Relaxed structures: Sc2O3

Hydrostatic pressure was applied to Sc2O3. The atoms and the lattice relaxed at each pressure.

Sc2O3 (C2/m), relaxed in HSE06:
{"group": "C2/m", "cell": {"a": 13.232, "b": 3.189, "c": 7.982, "beta": 100.64}, "sites": [["O", "2a", 0, 0, 0], ["O", "4i", 0.0334, 0, 0.659], ["O", "4i", 0.1256, 0.5, 0.2796], ["O", "4i", 0.1737, 0.5, 0.9655], ["O", "4i", 0.2096, 0.5, 0.6214], ["Sc", "4i", 0.031, 0.5, 0.8159], ["Sc", "4i", 0.1362, 0, 0.4873], ["Sc", "4i", 0.1918, 0, 0.1364]]}

Sc2O3 (C2/m), relaxed in r2SCAN+D3(BJ):
{"group": "C2/m", "cell": {"a": 13.184, "b": 3.183, "c": 7.973, "beta": 100.55}, "sites": [["O", "2a", 0, 0, 0], ["O", "4i", 0.0326, 0, 0.6582], ["O", "4i", 0.1261, 0.5, 0.2794], ["O", "4i", 0.1737, 0.5, 0.9649], ["O", "4i", 0.209, 0.5, 0.6217], ["Sc", "4i", 0.0313, 0.5, 0.8158], ["Sc", "4i", 0.1357, 0, 0.4863], ["Sc", "4i", 0.1916, 0, 0.1366]]}

Sc2O3 (C2/m), relaxed in HSE12s:
{"group": "C2/m", "cell": {"a": 13.179, "b": 3.181, "c": 7.957, "beta": 100.57}, "sites": [["O", "2a", 0, 0, 0], ["O", "4i", 0.0336, 0, 0.659], ["O", "4i", 0.1255, 0.5, 0.2797], ["O", "4i", 0.1737, 0.5, 0.9657], ["O", "4i", 0.2099, 0.5, 0.6213], ["Sc", "4i", 0.0313, 0.5, 0.816], ["Sc", "4i", 0.1363, 0, 0.4871], ["Sc", "4i", 0.1916, 0, 0.1365]]}

Sc2O3 (C2/m), at 1.5 GPa, relaxed in HSE06:
{"group": "C2/m", "cell": {"a": 13.185, "b": 3.182, "c": 7.965, "beta": 100.61}, "sites": [["O", "2a", 0, 0, 0], ["O", "4i", 0.0331, 0, 0.6587], ["O", "4i", 0.1258, 0.5, 0.2795], ["O", "4i", 0.1737, 0.5, 0.9653], ["O", "4i", 0.2094, 0.5, 0.6215], ["Sc", "4i", 0.0312, 0.5, 0.8159], ["Sc", "4i", 0.1361, 0, 0.487], ["Sc", "4i", 0.1916, 0, 0.1365]]}

Sc2O3 (C2/m), at 1.5 GPa, relaxed in PBEsol:
{"group": "C2/m", "cell": {"a": 13.108, "b": 3.171, "c": 7.942, "beta": 100.57}, "sites": [["O", "2a", 0, 0, 0], ["O", "4i", 0.0318, 0, 0.6578], ["O", "4i", 0.1267, 0.5, 0.2794], ["O", "4i", 0.1738, 0.5, 0.965], ["O", "4i", 0.2086, 0.5, 0.6217], ["Sc", "4i", 0.0312, 0.5, 0.8157], ["Sc", "4i", 0.1355, 0, 0.4857], ["Sc", "4i", 0.1915, 0, 0.1365]]}

Sc2O3 (C2/m), at 1.5 GPa, relaxed in r2SCAN:
{"group": "C2/m", "cell": {"a": 13.197, "b": 3.185, "c": 7.978, "beta": 100.57}, "sites": [["O", "2a", 0, 0, 0], ["O", "4i", 0.0327, 0, 0.6583], ["O", "4i", 0.1261, 0.5, 0.2794], ["O", "4i", 0.1737, 0.5, 0.9649], ["O", "4i", 0.209, 0.5, 0.6216], ["Sc", "4i", 0.0313, 0.5, 0.8159], ["Sc", "4i", 0.1357, 0, 0.4864], ["Sc", "4i", 0.1916, 0, 0.1366]]}

Sc2O3 (C2/m), at 1.5 GPa, relaxed in r2SCAN+D3(BJ):
{"group": "C2/m", "cell": {"a": 13.139, "b": 3.176, "c": 7.956, "beta": 100.52}, "sites": [["O", "2a", 0, 0, 0], ["O", "4i", 0.0324, 0, 0.6579], ["O", "4i", 0.1263, 0.5, 0.2795], ["O", "4i", 0.1737, 0.5, 0.9648], ["O", "4i", 0.2088, 0.5, 0.6219], ["Sc", "4i", 0.0315, 0.5, 0.8157], ["Sc", "4i", 0.1356, 0, 0.486], ["Sc", "4i", 0.1914, 0, 0.1366]]}

Sc2O3 (C2/m), at 1.5 GPa, relaxed in HSE12s:
{"group": "C2/m", "cell": {"a": 13.133, "b": 3.174, "c": 7.941, "beta": 100.56}, "sites": [["O", "2a", 0, 0, 0], ["O", "4i", 0.0331, 0, 0.6587], ["O", "4i", 0.1257, 0.5, 0.2796], ["O", "4i", 0.1737, 0.5, 0.9655], ["O", "4i", 0.2097, 0.5, 0.6215], ["Sc", "4i", 0.0314, 0.5, 0.8159], ["Sc", "4i", 0.1362, 0, 0.4868], ["Sc", "4i", 0.1916, 0, 0.1365]]}

Sc2O3 (C2/m), at 3 GPa, relaxed in HSE06:
{"group": "C2/m", "cell": {"a": 13.14, "b": 3.175, "c": 7.948, "beta": 100.58}, "sites": [["O", "2a", 0, 0, 0], ["O", "4i", 0.0328, 0, 0.6584], ["O", "4i", 0.126, 0.5, 0.2796], ["O", "4i", 0.1737, 0.5, 0.9652], ["O", "4i", 0.2092, 0.5, 0.6217], ["Sc", "4i", 0.0313, 0.5, 0.8158], ["Sc", "4i", 0.1359, 0, 0.4867], ["Sc", "4i", 0.1915, 0, 0.1365]]}

Sc2O3 (C2/m), at 3 GPa, relaxed in PBEsol:
{"group": "C2/m", "cell": {"a": 13.063, "b": 3.165, "c": 7.924, "beta": 100.52}, "sites": [["O", "2a", 0, 0, 0], ["O", "4i", 0.0316, 0, 0.6575], ["O", "4i", 0.1268, 0.5, 0.2795], ["O", "4i", 0.1738, 0.5, 0.9649], ["O", "4i", 0.2085, 0.5, 0.622], ["Sc", "4i", 0.0314, 0.5, 0.8155], ["Sc", "4i", 0.1354, 0, 0.4854], ["Sc", "4i", 0.1914, 0, 0.1366]]}

Sc2O3 (C2/m), at 3 GPa, relaxed in r2SCAN:
{"group": "C2/m", "cell": {"a": 13.152, "b": 3.178, "c": 7.961, "beta": 100.53}, "sites": [["O", "2a", 0, 0, 0], ["O", "4i", 0.0324, 0, 0.658], ["O", "4i", 0.1263, 0.5, 0.2794], ["O", "4i", 0.1737, 0.5, 0.9648], ["O", "4i", 0.2088, 0.5, 0.6218], ["Sc", "4i", 0.0314, 0.5, 0.8158], ["Sc", "4i", 0.1356, 0, 0.4861], ["Sc", "4i", 0.1915, 0, 0.1366]]}

Sc2O3 (C2/m), at 3 GPa, relaxed in r2SCAN+D3(BJ):
{"group": "C2/m", "cell": {"a": 13.096, "b": 3.17, "c": 7.939, "beta": 100.47}, "sites": [["O", "2a", 0, 0, 0], ["O", "4i", 0.0322, 0, 0.6577], ["O", "4i", 0.1264, 0.5, 0.2795], ["O", "4i", 0.1737, 0.5, 0.9647], ["O", "4i", 0.2086, 0.5, 0.6222], ["Sc", "4i", 0.0316, 0.5, 0.8156], ["Sc", "4i", 0.1355, 0, 0.4858], ["Sc", "4i", 0.1913, 0, 0.1366]]}

Sc2O3 (C2/m), at 3 GPa, relaxed in HSE12s:
{"group": "C2/m", "cell": {"a": 13.09, "b": 3.168, "c": 7.925, "beta": 100.53}, "sites": [["O", "2a", 0, 0, 0], ["O", "4i", 0.0328, 0, 0.6584], ["O", "4i", 0.1259, 0.5, 0.2796], ["O", "4i", 0.1737, 0.5, 0.9654], ["O", "4i", 0.2094, 0.5, 0.6217], ["Sc", "4i", 0.0315, 0.5, 0.8158], ["Sc", "4i", 0.136, 0, 0.4865], ["Sc", "4i", 0.1915, 0, 0.1366]]}

Sc2O3 (C2/m), at 6 GPa, relaxed in HSE06:
{"group": "C2/m", "cell": {"a": 13.054, "b": 3.162, "c": 7.915, "beta": 100.5}, "sites": [["O", "2a", 0, 0, 0], ["O", "4i", 0.0323, 0, 0.6579], ["O", "4i", 0.1264, 0.5, 0.2796], ["O", "4i", 0.1737, 0.5, 0.965], ["O", "4i", 0.2088, 0.5, 0.6221], ["Sc", "4i", 0.0315, 0.5, 0.8156], ["Sc", "4i", 0.1358, 0, 0.4861], ["Sc", "4i", 0.1913, 0, 0.1366]]}

Sc2O3 (C2/m), at 6 GPa, relaxed in PBEsol:
{"group": "C2/m", "cell": {"a": 12.977, "b": 3.152, "c": 7.891, "beta": 100.43}, "sites": [["O", "2a", 0, 0, 0], ["O", "4i", 0.0313, 0, 0.657], ["O", "4i", 0.1271, 0.5, 0.2797], ["O", "4i", 0.1738, 0.5, 0.9648], ["O", "4i", 0.2082, 0.5, 0.6225], ["Sc", "4i", 0.0317, 0.5, 0.8153], ["Sc", "4i", 0.1353, 0, 0.485], ["Sc", "4i", 0.191, 0, 0.1366]]}

Sc2O3 (C2/m), at 6 GPa, relaxed in r2SCAN:
{"group": "C2/m", "cell": {"a": 13.067, "b": 3.165, "c": 7.928, "beta": 100.45}, "sites": [["O", "2a", 0, 0, 0], ["O", "4i", 0.032, 0, 0.6575], ["O", "4i", 0.1265, 0.5, 0.2796], ["O", "4i", 0.1737, 0.5, 0.9646], ["O", "4i", 0.2085, 0.5, 0.6223], ["Sc", "4i", 0.0317, 0.5, 0.8156], ["Sc", "4i", 0.1354, 0, 0.4856], ["Sc", "4i", 0.1912, 0, 0.1367]]}

Sc2O3 (C2/m), at 6 GPa, relaxed in r2SCAN+D3(BJ):
{"group": "C2/m", "cell": {"a": 13.013, "b": 3.157, "c": 7.906, "beta": 100.39}, "sites": [["O", "2a", 0, 0, 0], ["O", "4i", 0.0318, 0, 0.6572], ["O", "4i", 0.1267, 0.5, 0.2797], ["O", "4i", 0.1737, 0.5, 0.9645], ["O", "4i", 0.2083, 0.5, 0.6226], ["Sc", "4i", 0.0319, 0.5, 0.8154], ["Sc", "4i", 0.1354, 0, 0.4854], ["Sc", "4i", 0.191, 0, 0.1366]]}

Sc2O3 (C2/m), at 6 GPa, relaxed in HSE12s:
{"group": "C2/m", "cell": {"a": 13.009, "b": 3.155, "c": 7.894, "beta": 100.46}, "sites": [["O", "2a", 0, 0, 0], ["O", "4i", 0.0324, 0, 0.6579], ["O", "4i", 0.1262, 0.5, 0.2797], ["O", "4i", 0.1737, 0.5, 0.9652], ["O", "4i", 0.2091, 0.5, 0.6221], ["Sc", "4i", 0.0317, 0.5, 0.8157], ["Sc", "4i", 0.1358, 0, 0.486], ["Sc", "4i", 0.1912, 0, 0.1366]]}
